Tetragonal Ca2La4Sn2CN from first principles

This crystal was built from CaLa2SnN (P4/mmm) by replacing 50% of the N by C in an ordered pattern.

Structure relaxed by r2SCAN in our DFT code. Relaxed separately: the hybrid HSE06 (our DFT code), PBEsol (our DFT code) and the machine-learned potential PET-MAD-S 1.6.

Computing times, on virtual CPUs of a shared AMD EPYC server
Method | k-points | One run
r2SCAN (our DFT code) | 6×6×6 | 60 s on 1 CPU
r2SCAN (VASP) | 6×6×6 | not given
PBEsol (our DFT code) | 6×6×6 | 40 s on 1 CPU
r2SCAN+rVV10 (VASP) | 6×6×6 | not given
SCAN+rVV10 (VASP) | 6×6×6 | not given
HSE06 (our DFT code) | 6×6×6 | 50 s on 8 CPUs
HSE12s (our DFT code) | 6×6×6 | 55 s on 8 CPUs
PET-MAD-S 1.6 | n/a | under 1 s on 1 CPU
One run is the wall time to compute the 10-atom cell from scratch, at fixed geometry with those k-points, plus any analysis of its bands, orbitals and charges, which differs between methods.

The formation energy's elemental references include diamond-cubic C. HSE06 tends to make a metal's bands too wide and its moments too large, so a GGA is often nearer to measurement. The density of states is a broadened average over interpolated bands, and can be 20% or more from the value at the Fermi level itself.

The crystal is tetragonal (I4/mmm). Its primitive cell in POSCAR format:
Ca2La4Sn2CN
1.0
5.1617 0 4.9893
0 5.1617 4.9893
0 -5.1617 4.9893
C N Ca Sn La
1 1 2 2 4
Direct
0 0.25 0.25
0 0.75 0.75
0 0.9979 0.9979
0 0.5021 0.5021
0.5 0 0.5
0.5 0.5 0
0 0.5002 0.9998
0 0.9998 0.5002
0.5003 0.9998 0.9998
0.4997 0.5002 0.5002

Property | r2SCAN | HSE06 | PBEsol | PET-MAD-S 1.6
Formation energy (eV/atom) | −0.889 | −0.810 | −0.767 | −0.876
Volume per atom (Å³) | 26.59 | 26.50 | 25.62 | 26.24
Bulk modulus (GPa) | n/a | 67 | 68 | n/a
Density of states within 0.4 eV of E_F (states/eV per atom) | 0.32 | 0.26 | 0.35 | n/a
Shear modulus (GPa) | n/a | 50 | 47 | n/a
Debye temperature from elasticity (K) | n/a | 327 | 317 | n/a

It has no band gap in r2SCAN, and the states at the Fermi level are mainly La d. It has none in HSE06 or HSE12s either.

At 0 K, r2SCAN finds no imaginary vibration at the zone centre, though PET-MAD-S 1.6 finds a vibration that is very soft or unstable.